Monoclinic InAlTe3 from first principles

InAlTe3 was modelled from InAlS3 (C2/m) by replacing S by Te.

r2SCAN+D3(BJ): meta-GGA DFT (our DFT code), gave the structure
HSE06+D3(BJ): hybrid DFT (our DFT code), relaxed for itself

Computing times, on virtual CPUs of a shared AMD EPYC server
Method | k-points | One run
r2SCAN+D3(BJ) (our DFT code) | 6×6×2 | 72 s on 1 CPU
r2SCAN+D3(BJ) (GPAW) | 6×6×2 | not given
r2SCAN+D3(BJ) (GPAW, second run) | 6×6×2 | not given
RS-DDH (VASP) | 3×3×1 | not given
HSE06+D3(BJ) (our DFT code) | 5×5×2 | 62 s on 2 CPUs
One run is the wall time to compute the 10-atom cell from scratch, at fixed geometry with those k-points, plus any analysis of its bands, orbitals and charges, which differs between methods. One run of RS-DDH (VASP) leaves out the run for its permittivity. Semilocal runs correct the energies, forces and stresses of HSE06+D3(BJ) (our DFT code) for a coarse k-mesh, and a single run's time leaves them out.

A machine-learned potential finds that this structure, once disturbed, distorts and gains at least 15 meV per atom. Spin-orbit coupling is left out of the properties listed below, though the crystal holds Te. HSE06+D3(BJ) (our DFT code): In tests on layered crystals, this functional made a layer's own lattice about 1% too small, and put the layers about 3% too close. The HSE06+D3(BJ) k-mesh is coarse, which can put its gap about 0.05 eV off.

data_InAlTe3
_symmetry_space_group_name_H-M 'C2/m'
_symmetry_Int_Tables_number 12
_cell_length_a 14.222
_cell_length_b 4.178
_cell_length_c 11.369
_cell_angle_alpha 90
_cell_angle_beta 95.69
_cell_angle_gamma 90
loop_
_atom_site_label
_atom_site_fract_x
_atom_site_fract_y
_atom_site_fract_z
Al1 0.4211 0 0.2074
Te1 0.8563 0 0.0943
Te2 0.362 0 0.4273
Te3 0.6074 0 0.2179
In1 0.1595 0 0.3821

At 0 K, r2SCAN+D3(BJ) finds no imaginary vibration at the zone centre, though rVV10 in our DFT code finds it unstable against strain.

Property | Method and value
Band gap (eV) | r2SCAN+D3(BJ) gives 0.46, HSE06+D3(BJ) gives 0.47
Formation energy (eV/atom) | r2SCAN+D3(BJ) gives −0.391, HSE06+D3(BJ) gives −0.337
Volume per atom (Å³) | r2SCAN+D3(BJ) gives 33.61, HSE06+D3(BJ) gives 31.22
Harmonic-mean electron mass (m_e) | r2SCAN+D3(BJ) gives 0.429, HSE06+D3(BJ) gives 0.329

In r2SCAN+D3(BJ) the gap is indirect; the valence edge is mainly Te p; the conduction edge is mainly Te p and In s. BEEF-vdW in the program VASP disagrees on the harmonic-mean electron mass, giving 0.727 m_e. Local-orbital LDA in the program SIESTA disagrees on the band gap, giving 0.00 eV.